Relaxed structures: Li3Bi

In Li3Bi, every Bi atom was replaced by As or Sb. Each began in the structure of Li3Bi, and the atoms and the lattice relaxed within its symmetry.

Li3Sb (Fm-3m), held on the lattice of Li3Bi, relaxed in PBEsol (VASP):
{"group": "Fm-3m", "cell": {"a": 6.645}, "sites": [["Li", "4b", 0, 0, 0.5], ["Li", "8c", 0.25, 0.25, 0.25], ["Sb", "4a", 0, 0, 0]]}
